Relaxed structures: Ti5Si3

The amount of Nb in Ti5Si3 was varied, by putting it in place of one Ti atom (15-fold site) in cells of 32 and 16 atoms. In each cell the atoms and the lattice relaxed.

Nb substituting for Ti (15-fold site) in Ti5Si3 (P63/mcm), 5% Nb, relaxed in r2SCAN (VASP):
{"group": "Amm2", "cell": {"a": 10.217, "b": 12.926, "c": 7.451}, "sites": [["Nb", "2b", 0.5, 0, 0.2502], ["Si", "2a", 0, 0, 0.608], ["Si", "2b", 0.5, 0, 0.6099], ["Si", "4c", 0.2496, 0, 0.3924], ["Si", "4d", 0, 0.1959, 0.1957], ["Si", "4e", 0.5, 0.198, 0.1957], ["Si", "8f", 0.2503, 0.196, 0.8041], ["Ti", "2a", 0, 0, 0.2495], ["Ti", "4c", 0.2493, 0, 0.7503], ["Ti", "4d", 0, 0.1253, 0.8745], ["Ti", "4e", 0.5, 0.1255, 0.8753], ["Ti", "8f", 0.1252, 0.1667, 0.4999], ["Ti", "8f", 0.2498, 0.1256, 0.1252], ["Ti", "8f", 0.375, 0.1663, 0.4995]]}

Nb substituting for Ti (15-fold site) in Ti5Si3 (P63/mcm), 5% Nb, relaxed in PBEsol (GPAW):
{"group": "Amm2", "cell": {"a": 10.134, "b": 12.854, "c": 7.409}, "sites": [["Nb", "2b", 0.5, 0, 0.2494], ["Si", "2a", 0, 0, 0.6073], ["Si", "2b", 0.5, 0, 0.6096], ["Si", "4c", 0.2494, 0, 0.3929], ["Si", "4d", 0, 0.1962, 0.1959], ["Si", "4e", 0.5, 0.1983, 0.196], ["Si", "8f", 0.2503, 0.1963, 0.8038], ["Ti", "2a", 0, 0, 0.2485], ["Ti", "4c", 0.2494, 0, 0.7512], ["Ti", "4d", 0, 0.1248, 0.8749], ["Ti", "4e", 0.5, 0.125, 0.876], ["Ti", "8f", 0.1251, 0.1667, 0.4999], ["Ti", "8f", 0.2499, 0.1252, 0.1248], ["Ti", "8f", 0.375, 0.1663, 0.4994]]}

Nb substituting for Ti (15-fold site) in Ti5Si3 (P63/mcm), 10% Nb, relaxed in r2SCAN (VASP):
16
Lattice="0 0 5.1063 7.4529 0 0 3.7265 6.4726 0" pbc="T T T"
Nb 1.859 0 1.277
Si 4.544 0 1.277
Ti 6.522 1.624 1.277
Si 8.909 2.562 1.277
Si 5.183 3.911 1.277
Ti 2.795 4.849 1.277
Ti 3.721 2.153 2.554
Ti 7.448 4.319 2.554
Si 2.93 0 3.83
Ti 5.6 0 3.83
Ti 8.384 1.63 3.83
Si 5.993 2.538 3.83
Si 2.267 3.934 3.83
Ti 4.658 4.843 3.83
Ti 3.721 2.153 5.105
Ti 7.448 4.319 5.105

Nb substituting for Ti (15-fold site) in Ti5Si3 (P63/mcm), 10% Nb, relaxed in PBEsol (GPAW):
16
Lattice="0 0 5.0656 7.4084 0 0 3.7042 6.4375 0" pbc="T T T"
Nb 1.841 0 1.266
Si 4.513 0 1.266
Ti 6.487 1.608 1.266
Si 8.858 2.552 1.266
Si 5.153 3.885 1.266
Ti 2.783 4.829 1.266
Ti 3.698 2.141 2.534
Ti 7.402 4.297 2.534
Si 2.915 0 3.799
Ti 5.574 0 3.799
Ti 8.332 1.615 3.799
Si 5.955 2.528 3.799
Si 2.251 3.91 3.799
Ti 4.628 4.822 3.799
Ti 3.698 2.141 5.065
Ti 7.402 4.297 5.065
